Relaxed structures: Ge4STe3

In Ge4STe3, one Te atom in 12 (site 1 of 4) was replaced by P, Sb or I. All runs used one cell of 32 atoms, in which the atoms and the lattice relaxed.

Ge4STe3 (Cm), relaxed in r2SCAN (our DFT code):
{"group": "Cm", "cell": {"a": 23.967, "b": 8.113, "c": 4.407, "beta": 95.03}, "sites": [["Ge", "2a", 0.0028, 0, 0.98], ["Ge", "2a", 0.0082, 0.5, 0.9945], ["Ge", "2a", 0.2534, 0, 0.9745], ["Ge", "2a", 0.259, 0.5, 0.9979], ["Ge", "4b", 0.1224, 0.269, 0.4692], ["Ge", "4b", 0.3725, 0.2652, 0.4644], ["S", "2a", 0.1128, 0.5, 0.1031], ["S", "2a", 0.361, 0.5, 0.0979], ["Te", "2a", 0.1179, 0, 0.0645], ["Te", "2a", 0.3702, 0, 0.0572], ["Te", "4b", 0.2458, 0.2526, 0.5492], ["Te", "4b", 0.4956, 0.2494, 0.5503]]}

Ge4STe3 (Cm), relaxed in PBEsol (our DFT code):
{"group": "Cm", "cell": {"a": 23.429, "b": 8.097, "c": 4.2, "beta": 92.08}, "sites": [["Ge", "2a", 0.0005, 0, 0.0052], ["Ge", "2a", 0.0086, 0.5, 0.0127], ["Ge", "2a", 0.2523, 0, 0.0035], ["Ge", "2a", 0.2587, 0.5, 0.0143], ["Ge", "4b", 0.1216, 0.2699, 0.4739], ["Ge", "4b", 0.3717, 0.2662, 0.4705], ["S", "2a", 0.1164, 0.5, 0.0766], ["S", "2a", 0.3638, 0.5, 0.0723], ["Te", "2a", 0.1189, 0, 0.0456], ["Te", "2a", 0.3726, 0, 0.0399], ["Te", "4b", 0.245, 0.2509, 0.5443], ["Te", "4b", 0.4948, 0.2497, 0.5443]]}

Ge4STe3 (Cm), relaxed in LDA (CP2K):
{"group": "Cm", "cell": {"a": 23.33, "b": 8.047, "c": 4.194, "beta": 92.46}, "sites": [["Ge", "2a", 0.0002, 0, 0.0011], ["Ge", "2a", 0.0086, 0.5, 0.0086], ["Ge", "2a", 0.2522, 0, 0.9987], ["Ge", "2a", 0.2586, 0.5, 0.0104], ["Ge", "4b", 0.1223, 0.2706, 0.4739], ["Ge", "4b", 0.3723, 0.2669, 0.4704], ["S", "2a", 0.1164, 0.5, 0.0785], ["S", "2a", 0.3638, 0.5, 0.074], ["Te", "2a", 0.1185, 0, 0.0488], ["Te", "2a", 0.3721, 0, 0.0431], ["Te", "4b", 0.2447, 0.2515, 0.5461], ["Te", "4b", 0.4946, 0.2498, 0.5461]]}

P substituting for Te (site 1 of 4) in Ge4STe3 (Cm), 1 in 12, relaxed in r2SCAN (our DFT code):
32
Lattice="0 8.0199 0 -0.8297 0 8.7658 11.9283 4.0099 -0.3277" pbc="T T T"
Ge 11.853 4.01 -0.195
Ge 5.907 4.01 -0.057
Ge 5.828 8.02 -0.145
Te 5.92 6.023 1.828
Te 5.92 10.017 1.828
Te -0.076 2.017 2.013
Te -0.076 6.003 2.013
Ge 2.783 1.887 2.225
Ge 2.783 6.133 2.225
Ge 8.755 5.92 2.265
Ge 8.755 10.12 2.265
P 8.721 4.01 3.837
S 2.935 8.02 3.842
S 8.837 8.02 3.798
Te 2.828 4.01 4.013
Ge 11.119 4.01 4.101
Ge 11.223 8.02 4.11
Ge 5.341 8.02 4.218
Ge 5.619 4.01 4.303
Te 5.497 6.041 6.183
Te 5.497 9.999 6.183
Te -0.51 1.982 6.36
Te -0.51 6.038 6.36
Ge 8.367 6.134 6.385
Ge 8.367 9.906 6.385
Ge 2.383 1.873 6.583
Ge 2.383 6.147 6.583
S 8.471 8.02 7.973
S 2.588 8.02 8.21
Te 8.322 4.01 8.259
Te 2.333 4.01 8.381
Ge 10.867 8.02 8.441

P substituting for Te (site 1 of 4) in Ge4STe3 (Cm), 1 in 12, relaxed in PBEsol (our DFT code):
32
Lattice="0 7.9941 0 -0.4814 0 8.3473 11.6766 3.997 0.138" pbc="T T T"
Te 0.011 2.009 1.935
Te 0.011 5.985 1.935
Te 5.874 5.997 1.991
Te 5.874 9.991 1.991
Ge 2.867 1.875 2.232
Ge 2.867 6.119 2.232
Ge 8.698 5.883 2.487
Ge 8.698 10.105 2.487
S 2.986 7.994 3.921
Te 2.87 3.997 4.042
P 8.619 3.997 4.096
S 8.742 7.994 4.081
Ge 5.727 3.997 4.214
Ge 11.049 3.997 4.238
Ge 5.41 7.994 4.166
Ge 11.178 7.994 4.254
Te -0.223 1.977 6.084
Te -0.223 6.017 6.084
Te 5.633 6.005 6.157
Te 5.633 9.983 6.157
Ge 2.634 1.86 6.377
Ge 2.634 6.134 6.377
Ge 8.476 6.126 6.354
Ge 8.476 9.862 6.354
S 8.495 7.994 7.994
S 2.772 7.994 8.075
Te 2.52 3.997 8.201
Te 8.426 3.997 8.287
Ge 5.219 7.994 8.346
Ge 5.298 3.997 8.389
Ge 10.917 7.994 8.368
Ge 11.154 3.997 8.47

P substituting for Te (site 1 of 4) in Ge4STe3 (Cm), 1 in 12, relaxed in LDA (CP2K):
32
Lattice="0 7.9481 0 -0.5135 0 8.3366 11.6157 3.9741 0.0891" pbc="T T T"
Ge 11.586 3.974 0.092
Te 0.006 1.998 1.921
Te 0.006 5.951 1.921
Te 5.84 5.967 1.955
Te 5.84 9.929 1.955
Ge 2.832 1.859 2.217
Ge 2.832 6.089 2.217
Ge 8.638 5.86 2.445
Ge 8.638 10.036 2.445
S 2.953 7.948 3.892
Te 2.847 3.974 4.01
P 8.578 3.974 4.031
S 8.688 7.948 4.025
Ge 5.677 3.974 4.21
Ge 10.984 3.974 4.202
Ge 5.363 7.948 4.152
Ge 11.103 7.948 4.217
Te -0.247 1.965 6.065
Te -0.247 5.983 6.065
Te 5.585 5.976 6.114
Te 5.585 9.92 6.114
Ge 8.391 6.096 6.321
Ge 8.391 9.8 6.321
Ge 2.575 1.843 6.356
Ge 2.575 6.106 6.356
S 2.722 7.948 8.042
S 8.416 7.948 7.952
Te 2.483 3.974 8.162
Te 8.361 3.974 8.221
Ge 5.162 7.948 8.333
Ge 10.822 7.948 8.332
Ge 5.235 3.974 8.377

Sb substituting for Te (site 1 of 4) in Ge4STe3 (Cm), 1 in 12, relaxed in r2SCAN (our DFT code):
32
Lattice="0 8.0607 0 -0.8272 0 8.8244 11.9756 4.0303 -0.3197" pbc="T T T"
Ge 11.741 8.061 -0.314
Ge 11.906 4.03 -0.196
Ge 5.802 8.061 -0.141
Ge 5.936 4.03 -0.043
Te 5.922 6.075 1.821
Te 5.922 10.047 1.821
Te -0.084 2.025 2.001
Te -0.084 6.035 2.001
Ge 8.76 6.137 2.184
Ge 8.76 9.984 2.184
Ge 2.77 1.903 2.269
Ge 2.77 6.157 2.269
S 8.886 8.061 3.755
S 2.952 8.061 3.881
Sb 8.678 4.03 3.967
Te 2.766 4.03 4.061
Ge 11.33 8.061 4.124
Ge 11.37 4.03 4.205
Ge 5.358 8.061 4.252
Ge 5.596 4.03 4.377
Te 5.541 6.072 6.225
Te 5.541 10.049 6.225
Te -0.463 2.013 6.404
Te -0.463 6.048 6.404
Ge 8.408 6.144 6.459
Ge 8.408 9.977 6.459
Ge 2.395 1.899 6.656
Ge 2.395 6.162 6.656
S 8.532 8.061 8.06
Te 8.375 4.03 8.298
S 2.575 8.061 8.269
Te 2.367 4.03 8.462

Sb substituting for Te (site 1 of 4) in Ge4STe3 (Cm), 1 in 12, relaxed in PBEsol (our DFT code):
32
Lattice="0 8.0167 0 -0.4889 0 8.408 11.7223 4.0083 0.1307" pbc="T T T"
Te 0.008 2.013 1.921
Te 0.008 6.004 1.921
Te 5.876 6.024 1.993
Te 5.876 10.01 1.993
Ge 2.865 1.882 2.252
Ge 2.865 6.135 2.252
Ge 8.728 6.11 2.374
Ge 8.728 9.923 2.374
S 2.989 8.017 3.938
S 8.79 8.017 4.004
Te 2.79 4.008 4.066
Sb 8.636 4.008 4.164
Ge 5.412 8.017 4.202
Ge 5.645 4.008 4.278
Ge 11.341 4.008 4.3
Ge 11.274 8.017 4.265
Te -0.216 2.001 6.123
Te -0.216 6.016 6.123
Te 5.647 6.028 6.199
Te 5.647 10.006 6.199
Ge 2.631 1.877 6.44
Ge 2.631 6.139 6.44
Ge 8.504 6.128 6.462
Ge 8.504 9.905 6.462
S 2.746 8.017 8.13
S 8.545 8.017 8.132
Te 2.538 4.008 8.265
Te 8.46 4.008 8.326
Ge 5.181 8.017 8.424
Ge 10.965 8.017 8.445
Ge 5.314 4.008 8.46
Ge 11.197 4.008 8.519

Sb substituting for Te (site 1 of 4) in Ge4STe3 (Cm), 1 in 12, relaxed in LDA (CP2K):
32
Lattice="0 7.9748 0 -0.5189 0 8.3862 11.6666 3.9874 0.0855" pbc="T T T"
Ge 5.777 3.987 0.051
Ge 11.638 3.987 0.085
Te 0.007 2.002 1.908
Te 0.007 5.973 1.908
Te 5.849 5.998 1.957
Te 5.849 9.952 1.957
Ge 2.828 1.868 2.236
Ge 2.828 6.107 2.236
Ge 8.665 6.078 2.332
Ge 8.665 9.872 2.332
S 2.955 7.975 3.908
S 8.736 7.975 3.948
Te 2.777 3.987 4.033
Sb 8.599 3.987 4.099
Ge 5.365 7.975 4.184
Ge 11.2 7.975 4.227
Ge 5.607 3.987 4.265
Ge 11.276 3.987 4.26
Te -0.233 1.989 6.099
Te -0.233 5.986 6.099
Te 5.603 6.001 6.152
Te 5.603 9.948 6.152
Ge 2.578 1.862 6.414
Ge 2.578 6.112 6.414
Ge 8.425 6.104 6.412
Ge 8.425 9.845 6.412
S 2.7 7.975 8.09
S 8.476 7.975 8.073
Te 2.506 3.987 8.22
Te 8.401 3.987 8.255
Ge 5.123 7.975 8.396
Ge 10.88 7.975 8.396

I substituting for Te (site 1 of 4) in Ge4STe3 (Cm), 1 in 12, relaxed in r2SCAN (our DFT code):
32
Lattice="0 8.1795 0 -0.6936 0 8.7344 11.965 4.0897 -0.1347" pbc="T T T"
Ge 11.908 4.09 -0.106
Ge 5.907 4.09 0.026
Ge 11.834 8.179 -0.04
Te 5.968 6.17 1.889
Te 5.968 10.188 1.889
Te -0.005 2.025 1.976
Te -0.005 6.155 1.976
Ge 8.838 6.464 1.965
Ge 8.838 9.895 1.965
Ge 2.861 1.926 2.296
Ge 2.861 6.254 2.296
S 8.967 8.179 3.652
S 2.996 8.179 3.913
I 8.89 4.09 4.045
Te 2.782 4.09 4.103
Ge 11.446 8.179 4.201
Ge 5.417 8.179 4.31
Ge 5.532 4.09 4.416
Ge -0.244 8.179 4.502
Te -0.385 2.07 6.34
Te -0.385 6.11 6.34
Te 5.578 6.154 6.289
Te 5.578 10.205 6.289
Ge 2.468 1.923 6.688
Ge 2.468 6.256 6.688
Ge 8.417 6.372 6.666
Ge 8.417 9.987 6.666
Te 8.468 4.09 8.327
S 2.6 8.179 8.296
Te 2.417 4.09 8.488
S 8.501 8.179 8.495
Ge 5.02 8.179 8.658

I substituting for Te (site 1 of 4) in Ge4STe3 (Cm), 1 in 12, relaxed in PBEsol (our DFT code):
32
Lattice="0 8.1295 0 -0.3939 0 8.3745 11.6635 4.0648 0.2575" pbc="T T T"
Te 0.022 2.025 1.939
Te 0.022 6.105 1.939
Te 5.849 6.11 2.048
Te 5.849 10.149 2.048
Ge 8.707 6.406 2.213
Ge 8.707 9.853 2.213
Ge 2.87 1.919 2.279
Ge 2.87 6.21 2.279
S 2.914 8.13 3.974
S 8.727 8.13 3.959
Te 2.761 4.065 4.118
Ge 0.144 8.13 4.144
I 8.774 4.065 4.218
Ge 5.431 8.13 4.239
Ge 5.543 4.065 4.262
Ge 11.256 8.13 4.323
Te -0.183 2.04 6.122
Te -0.183 6.09 6.122
Te 5.645 6.102 6.243
Te 5.645 10.157 6.243
Ge 2.665 1.896 6.498
Ge 2.665 6.234 6.498
Ge 8.493 6.303 6.669
Ge 8.493 9.956 6.669
S 2.746 8.13 8.177
Te 2.572 4.065 8.315
Ge -0.364 8.13 8.288
Te 8.505 4.065 8.388
Ge 5.203 8.13 8.414
Ge 5.425 4.065 8.457
S 8.498 8.13 8.461
Ge 11.233 8.13 8.565

I substituting for Te (site 1 of 4) in Ge4STe3 (Cm), 1 in 12, relaxed in LDA (CP2K):
32
Lattice="0 8.1017 0 -0.4237 0 8.3212 11.6268 4.0509 0.2146" pbc="T T T"
Te 0.023 2.008 1.918
Te 0.023 6.094 1.918
Te 5.836 6.095 2.008
Te 5.836 10.108 2.008
Ge 2.84 1.901 2.247
Ge 2.84 6.201 2.247
Ge 8.656 6.387 2.167
Ge 8.656 9.817 2.167
S 2.901 8.102 3.925
S 8.696 8.102 3.895
Te 2.758 4.051 4.063
Ge 5.513 4.051 4.241
I 8.738 4.051 4.168
Ge 0.085 8.102 4.169
Ge 5.392 8.102 4.22
Ge 11.202 8.102 4.263
Te -0.189 2.043 6.074
Te -0.189 6.059 6.074
Te 5.616 6.085 6.175
Te 5.616 10.118 6.175
Ge 2.625 1.888 6.44
Ge 2.625 6.214 6.44
Ge 8.432 6.275 6.568
Ge 8.432 9.928 6.568
S 2.715 8.102 8.107
Te 2.553 4.051 8.235
Ge -0.404 8.102 8.249
Te 8.456 4.051 8.282
Ge 5.365 4.051 8.416
Ge 5.149 8.102 8.361
S 8.467 8.102 8.37
Ge 11.135 8.102 8.512
